Ru3Rh2Co2 (C2/m)

The starting structure is that of Co (Fm-3m), with 3/7 of the Co replaced by Ru and 2/7 of the Co replaced by Rh in one ordered arrangement.

VASP relaxed the cell in PBEsol, with PBE PAW potentials (Co, Ru_pv, Rh_pv), a 500 eV cutoff, Gaussian smearing of 0.1 eV. That geometry also served for r2SCAN (VASP) and N12 (VASP). A copy was also relaxed with the machine-learned potential MACE-MPA-0.

Computing times, on virtual CPUs of a shared Intel Xeon server
Method | k-points | One run
PBEsol (VASP) | 13×13×6 | not given
N12 (VASP) | 13×13×6 | not given
r2SCAN (VASP) | 13×13×6 | not given
MACE-MPA-0 | n/a | under 1 s on 1 CPU
PBEsol+DMFT (w2dynamics) | 14×14×6 | 17 min on 16 CPUs
One run is the wall time to compute the 7-atom cell from scratch, at fixed geometry with those k-points, plus any analysis of its bands, orbitals and charges, which differs between methods. DMFT's k-points and times are for primitive cells, which can have fewer atoms, and one run covers its bands and all the iterations of its loop.

N12 is a nonseparable gradient functional of the Minnesota family, fitted to molecules and solids. The density of states is a broadened average over interpolated bands, and can be 20% or more from the value at the Fermi level itself. The spins were started parallel, and another order may lie lower.

The crystal is monoclinic (C2/m). Its primitive cell in POSCAR format:
Ru3Rh2Co2
1.0
0 -2.6293 0
-5.6755 1.3147 -0.0216
2.3672 0 -5.8989
Co Ru Rh
2 3 2
Direct
0.8571 0.7142 0.5736
0.1429 0.2858 0.4264
0.4336 0.8673 0.2956
0 0 0
0.5664 0.1327 0.7044
0.7167 0.4335 0.1539
0.2833 0.5665 0.8461

Formation energy (eV/atom): PBEsol gives 0.111, MACE-MPA-0 gives 0.124
Spin moment per atom (μB): PBEsol gives 0.34, r2SCAN gives 0.61, N12 gives 0.28
Volume per atom (Å³): PBEsol gives 12.59, MACE-MPA-0 gives 13.30
Bulk modulus (GPa): MACE-MPA-0 gives 269
Density of states at E_F (states/eV per atom): PBEsol gives 1.26, r2SCAN gives 1.15, N12 gives 1.36

It has no band gap in PBEsol, and the states at the Fermi level are mainly Co d, Ru d and Rh d. Dynamical mean-field theory (PBEsol+DMFT in w2dynamics; U = 7.3 eV and J = 0.88 eV on Co d; U = 4.5 eV and J = 0.67 eV on Rh d; U = 4.7 eV and J = 0.62 eV on Ru d) describes the paramagnet at 600 K. Such results depend on U and J. The paramagnet is a Fermi liquid. It has a mass enhancement of 1.5 and no large unscreened d moment.

At 0 K, MACE-MPA-0 finds no imaginary vibration in a supercell of 28 atoms. In PBEsol it is unstable against its elements.